Relaxed structures: GaAl3As4

Films of GaAl3As4 with (11-20) faces were cut to different thicknesses. Each has the bulk's composition, and bare surfaces. Indices refer to the conventional cell of the ordered crystal (R3m). On the cubic axes of the simpler crystal in which Al and Ga aren't told apart, (11-20) is of the type {110}. The in-plane lattice was held at the bulk's, and all atoms relaxed.

GaAl3As4 (R3m), relaxed in LDA (Quantum ESPRESSO):
{"group": "R3m", "cell": {"a": 3.982, "c": 38.99}, "sites": [["Al", "3a", 0, 0, 0.5002], ["Al", "3a", 0, 0, 0.75], ["Al", "3a", 0, 0, 0.9999], ["As", "3a", 0, 0, 0.1875], ["As", "3a", 0, 0, 0.4376], ["As", "3a", 0, 0, 0.6874], ["As", "3a", 0, 0, 0.9374], ["Ga", "3a", 0, 0, 0.2499]]}

The (11-20) surface of GaAl3As4 (R3m), 4.0 Å film, relaxed in LDA (Quantum ESPRESSO):
16
Lattice="13.1974 -0.0001 0 -1.2014 6.7913 0 0 0 14.9937" pbc="T T F"
As 8.898 0.221 6.269
As 5.298 1.938 6.26
As 1.707 3.607 6.277
As 11.298 5.286 6.263
Ga 3.096 1.885 7.233
Al 6.693 0.237 7.26
Al -0.501 3.588 7.269
Al 9.096 5.309 7.259
Al 0.099 0.192 7.725
Al 9.697 1.913 7.735
Al 6.093 3.632 7.734
Ga 2.496 5.281 7.761
As 2.308 0.211 8.717
As 11.899 1.89 8.73
As 8.297 3.617 8.725
As 4.697 5.334 8.733

The (11-20) surface of GaAl3As4 (R3m), 6.0 Å film, relaxed in LDA (Quantum ESPRESSO):
24
Lattice="13.1974 -0.0001 0 -1.2014 6.7913 0 0 0 16.9874" pbc="T T F"
As 9.007 0.448 6.28
As 5.404 2.142 6.276
As 1.821 3.847 6.272
As 11.409 5.542 6.275
Al 6.689 0.193 6.899
Ga 3.089 1.892 6.886
Al -0.506 3.592 6.888
Al 9.091 5.294 6.893
As 2.3 0.235 8.494
Al 9.487 1.455 8.494
As 11.913 1.929 8.494
Al 5.884 3.145 8.494
As 8.307 3.625 8.494
Ga 2.275 4.86 8.494
As 4.703 5.314 8.494
Al 11.876 6.542 8.494
Al 6.689 0.193 10.088
Ga 3.089 1.892 10.101
Al -0.506 3.592 10.1
Al 9.091 5.294 10.094
As 9.007 0.448 10.708
As 5.404 2.142 10.711
As 1.821 3.847 10.715
As 11.409 5.542 10.712

The (11-20) surface of GaAl3As4 (R3m), 8.0 Å film, relaxed in LDA (Quantum ESPRESSO):
32
Lattice="13.1974 -0.0001 0 -1.2014 6.7913 0 0 0 18.9811" pbc="T T F"
As 5.4 2.141 6.25
As 11.408 5.535 6.248
As 9.007 0.447 6.259
As 1.825 3.85 6.268
Al 6.718 0.261 7.01
Ga 3.116 1.946 6.987
Al -0.474 3.656 7.007
Al 9.121 5.356 7.002
Al 9.528 1.55 8.37
Al 5.923 3.244 8.366
Ga 2.333 4.96 8.388
Al 11.924 6.64 8.36
As 2.332 0.295 8.546
As 11.938 1.988 8.558
As 8.332 3.687 8.551
As 4.737 5.381 8.559
As 8.933 0.291 10.43
As 5.338 1.985 10.422
As 1.731 3.691 10.435
As 11.337 5.383 10.423
Ga 2.933 1.564 10.593
Al 12.524 3.244 10.621
Al 8.927 4.946 10.611
Al 5.323 6.639 10.615
Al 0.127 0.261 11.975
Al 9.722 1.96 11.979
Al 6.117 3.656 11.971
Ga 2.515 5.341 11.994
As 2.426 0.454 12.713
As 12.009 2.14 12.733
As 8.406 3.843 12.722
As 4.8 5.537 12.731

The (11-20) surface of GaAl3As4 (R3m), 10.0 Å film, relaxed in LDA (Quantum ESPRESSO):
40
Lattice="13.1974 -0.0001 0 -1.2014 6.7913 0 0 0 20.9748" pbc="T T F"
As 9.024 0.485 6.28
As 5.418 2.182 6.277
As 1.846 3.887 6.288
As 11.432 5.581 6.277
Al 6.728 0.284 6.981
Ga 3.129 1.972 6.971
Al -0.459 3.682 6.977
Al 9.136 5.383 6.978
Al 9.533 1.564 8.415
Al 5.929 3.26 8.415
Ga 2.334 4.969 8.436
Al 11.933 6.656 8.417
As 2.341 0.304 8.508
As 11.94 1.996 8.495
As 8.336 3.695 8.494
As 4.736 5.39 8.501
As 8.964 0.351 10.487
Ga 2.963 1.608 10.487
As 5.371 2.048 10.487
Al 12.541 3.288 10.487
As 1.756 3.742 10.487
Al 8.944 4.989 10.487
As 11.361 5.441 10.487
Al 5.347 6.685 10.487
As 2.341 0.304 12.466
As 11.94 1.996 12.48
As 8.336 3.695 12.48
Ga 2.334 4.969 12.539
As 4.736 5.39 12.474
Al 9.533 1.564 12.56
Al 5.929 3.26 12.559
Al 11.933 6.656 12.558
Al 6.728 0.284 13.994
Ga 3.129 1.972 14.003
Al -0.459 3.682 13.998
Al 9.136 5.383 13.997
As 9.024 0.485 14.695
As 5.418 2.182 14.698
As 1.846 3.887 14.687
As 11.432 5.581 14.698
